Relaxed structures: TiNbCN

In TiNbCN, every Ti atom was replaced by Zr or Hf. Each began in the structure of TiNbCN, and the atoms and the lattice relaxed within its symmetry.

TiNbCN (I41md), relaxed in LDA (VASP):
{"group": "I4_1md", "cell": {"a": 4.328, "c": 8.682}, "sites": [["C", "4a", 0, 0, 0.7443], ["N", "4a", 0, 0, 0.2554], ["Nb", "4a", 0, 0, 0.9954], ["Ti", "4a", 0, 0, 0.5049]]}

TiNbCN (I41md), relaxed in PBE (SIESTA):
{"group": "I4_1md", "cell": {"a": 4.381, "c": 8.815}, "sites": [["C", "4a", 0, 0, 0.7454], ["N", "4a", 0, 0, 0.2541], ["Nb", "4a", 0, 0, 0.9936], ["Ti", "4a", 0, 0, 0.5068]]}

ZrNbCN (I41md), relaxed in LDA (VASP):
{"group": "I4_1md", "cell": {"a": 4.497, "c": 9.03}, "sites": [["C", "4a", 0, 0, 0.7511], ["N", "4a", 0, 0, 0.2507], ["Nb", "4a", 0, 0, 0.9946], ["Zr", "4a", 0, 0, 0.5036]]}

ZrNbCN (I41md), relaxed in r2SCAN (our DFT code):
{"group": "I4_1md", "cell": {"a": 4.54, "c": 9.132}, "sites": [["C", "4a", 0, 0, 0.7519], ["N", "4a", 0, 0, 0.2505], ["Nb", "4a", 0, 0, 0.9918], ["Zr", "4a", 0, 0, 0.5058]]}

ZrNbCN (I41md), relaxed in PBE (SIESTA):
{"group": "I4_1md", "cell": {"a": 4.551, "c": 9.159}, "sites": [["C", "4a", 0, 0, 0.7519], ["N", "4a", 0, 0, 0.2502], ["Nb", "4a", 0, 0, 0.9925], ["Zr", "4a", 0, 0, 0.5053]]}

HfNbCN (I41md), held on the lattice of TiNbCN, relaxed in PBEsol (our DFT code):
{"group": "I4_1md", "cell": {"a": 4.334, "c": 8.704}, "sites": [["C", "4a", 0, 0, 0.7499], ["Hf", "4a", 0, 0, 0.5027], ["N", "4a", 0, 0, 0.2511], ["Nb", "4a", 0, 0, 0.9963]]}
